Relaxed structures: Ag3AsO4

One point defect at a time was put into Ag3AsO4: O interstitial; Xe interstitial. The perfect cell has 32 atoms. Its lattice was held, and the atoms relaxed.

A neutral O interstitial in Ag3AsO4 (P-43n), 32-atom cell, relaxed in r2SCAN (VASP):
{"group": "I-4", "cell": {"a": 8.689, "c": 12.289}, "sites": [["Ag", "2a", 0, 0, 0], ["Ag", "2b", 0, 0, 0.5], ["Ag", "4e", 0, 0, 0.2313], ["Ag", "8g", 0.1088, 0.63, 0.8725], ["Ag", "8g", 0.1325, 0.3501, 0.1247], ["As", "8g", 0.2369, 0.2576, 0.3783], ["O", "2d", 0, 0.5, 0.75], ["O", "8g", 0.0737, 0.2611, 0.3018], ["O", "8g", 0.0906, 0.7419, 0.0317], ["O", "8g", 0.0914, 0.7503, 0.5478], ["O", "8g", 0.1109, 0.2204, 0.7921]]}

A neutral O interstitial in Ag3AsO4 (P-43n), 32-atom cell, relaxed in PBEsol (Quantum ESPRESSO):
{"group": "I-4", "cell": {"a": 8.612, "c": 12.179}, "sites": [["Ag", "2a", 0, 0, 0], ["Ag", "2b", 0, 0, 0.5], ["Ag", "4e", 0, 0, 0.2283], ["Ag", "8g", 0.1066, 0.6293, 0.8742], ["Ag", "8g", 0.1407, 0.3443, 0.1249], ["As", "8g", 0.2355, 0.2603, 0.3777], ["O", "2d", 0, 0.5, 0.75], ["O", "8g", 0.0713, 0.263, 0.2995], ["O", "8g", 0.0848, 0.7403, 0.0324], ["O", "8g", 0.0939, 0.7519, 0.5457], ["O", "8g", 0.1112, 0.2193, 0.7896]]}

A neutral Xe interstitial in Ag3AsO4 (P-43n), 32-atom cell, relaxed in r2SCAN (VASP):
{"group": "I-4", "cell": {"a": 8.689, "c": 12.289}, "sites": [["Ag", "2a", 0, 0, 0], ["Ag", "2b", 0, 0, 0.5], ["Ag", "4e", 0, 0, 0.2266], ["Ag", "8g", 0.0905, 0.3682, 0.1393], ["Ag", "8g", 0.13, 0.2603, 0.6228], ["As", "8g", 0.2326, 0.2673, 0.391], ["O", "8g", 0.0686, 0.2506, 0.3151], ["O", "8g", 0.0828, 0.7305, 0.0189], ["O", "8g", 0.1052, 0.7479, 0.5324], ["O", "8g", 0.12, 0.2057, 0.8034], ["Xe", "2d", 0, 0.5, 0.75]]}

A neutral Xe interstitial in Ag3AsO4 (P-43n), 32-atom cell, relaxed in PBEsol (Quantum ESPRESSO):
{"group": "I-4", "cell": {"a": 8.612, "c": 12.179}, "sites": [["Ag", "2a", 0, 0, 0], ["Ag", "2b", 0, 0, 0.5], ["Ag", "4e", 0, 0, 0.2248], ["Ag", "8g", 0.0894, 0.3667, 0.1434], ["Ag", "8g", 0.1266, 0.2572, 0.6228], ["As", "8g", 0.2315, 0.7327, 0.1074], ["O", "8g", 0.0673, 0.2473, 0.3157], ["O", "8g", 0.0795, 0.7291, 0.017], ["O", "8g", 0.1053, 0.7456, 0.5293], ["O", "8g", 0.1175, 0.2069, 0.8041], ["Xe", "2d", 0, 0.5, 0.75]]}
